Relaxed structures: MoPt5

One point defect at a time was put into MoPt5: Pt vacancy (next to 3 Mo and 9 Pt); Pt vacancy (next to 2 Mo and 10 Pt). The perfect cell has 36 atoms. Its lattice was held, and the atoms relaxed.

A neutral Pt vacancy (next to 3 Mo and 9 Pt) in MoPt5 (P-62m), 36-atom cell, relaxed in r2SCAN:
{"group": "P-6", "cell": {"a": 8.329, "c": 9.14}, "sites": [["Mo", "3j", 0.0041, 0.3315, 0], ["Mo", "3k", 0.3362, 0.0015, 0.5], ["Pt", "1a", 0, 0, 0], ["Pt", "1b", 0, 0, 0.5], ["Pt", "1c", "1/3", "2/3", 0], ["Pt", "1d", "1/3", "2/3", 0.5], ["Pt", "1f", "2/3", "1/3", 0.5], ["Pt", "3j", 0.3384, 0.3325, 0], ["Pt", "3k", 0.3365, 0.3339, 0.5], ["Pt", "6l", 0.2201, 0.4425, 0.2507], ["Pt", "6l", 0.2248, 0.1098, 0.2497], ["Pt", "6l", 0.5523, 0.1149, 0.2393]]}

A neutral Pt vacancy (next to 3 Mo and 9 Pt) in MoPt5 (P-62m), 36-atom cell, relaxed in PBEsol:
{"group": "P-6", "cell": {"a": 8.287, "c": 9.082}, "sites": [["Mo", "3j", 0.0034, 0.3319, 0], ["Mo", "3k", 0.3359, 0.0012, 0.5], ["Pt", "1a", 0, 0, 0], ["Pt", "1b", 0, 0, 0.5], ["Pt", "1c", "1/3", "2/3", 0], ["Pt", "1d", "1/3", "2/3", 0.5], ["Pt", "1f", "2/3", "1/3", 0.5], ["Pt", "3j", 0.3388, 0.3329, 0], ["Pt", "3k", 0.3357, 0.3334, 0.5], ["Pt", "6l", 0.2205, 0.4427, 0.2506], ["Pt", "6l", 0.2247, 0.1098, 0.2494], ["Pt", "6l", 0.5526, 0.1146, 0.2408]]}

A neutral Pt vacancy (next to 2 Mo and 10 Pt) in MoPt5 (P-62m), 36-atom cell, relaxed in r2SCAN:
{"group": "Amm2", "cell": {"a": 9.14, "b": 8.329, "c": 14.426}, "sites": [["Mo", "4c", 0.2508, 0, 0.667], ["Mo", "4c", 0.2519, 0, 0.0025], ["Mo", "4c", 0.2522, 0, 0.3317], ["Pt", "2a", 0, 0, 0.1115], ["Pt", "2a", 0, 0, 0.4435], ["Pt", "2a", 0, 0, 0.7777], ["Pt", "2b", 0.5, 0, 0.4416], ["Pt", "2b", 0.5, 0, 0.7774], ["Pt", "4d", 0, 0.1629, 0.9458], ["Pt", "4d", 0, 0.1634, 0.6134], ["Pt", "4d", 0, 0.1645, 0.2787], ["Pt", "4e", 0.5, 0.1578, 0.9532], ["Pt", "4e", 0.5, 0.1614, 0.2747], ["Pt", "4e", 0.5, 0.1714, 0.6106], ["Pt", "8f", 0.2503, 0.1665, 0.4996], ["Pt", "8f", 0.2531, 0.1684, 0.8318], ["Pt", "8f", 0.2563, 0.1634, 0.1645]]}

A neutral Pt vacancy (next to 2 Mo and 10 Pt) in MoPt5 (P-62m), 36-atom cell, relaxed in PBEsol:
{"group": "Amm2", "cell": {"a": 9.082, "b": 8.287, "c": 14.354}, "sites": [["Mo", "4c", 0.2511, 0, 0.6669], ["Mo", "4c", 0.2518, 0, 0.0024], ["Mo", "4c", 0.2521, 0, 0.3318], ["Pt", "2a", 0, 0, 0.1112], ["Pt", "2a", 0, 0, 0.4434], ["Pt", "2a", 0, 0, 0.7775], ["Pt", "2b", 0.5, 0, 0.4419], ["Pt", "2b", 0.5, 0, 0.7772], ["Pt", "4d", 0, 0.1632, 0.9457], ["Pt", "4d", 0, 0.1639, 0.6131], ["Pt", "4d", 0, 0.1648, 0.2785], ["Pt", "4e", 0.5, 0.1587, 0.9521], ["Pt", "4e", 0.5, 0.162, 0.2749], ["Pt", "4e", 0.5, 0.1712, 0.6106], ["Pt", "8f", 0.2503, 0.1667, 0.4998], ["Pt", "8f", 0.2529, 0.1682, 0.8322], ["Pt", "8f", 0.256, 0.1636, 0.1649]]}
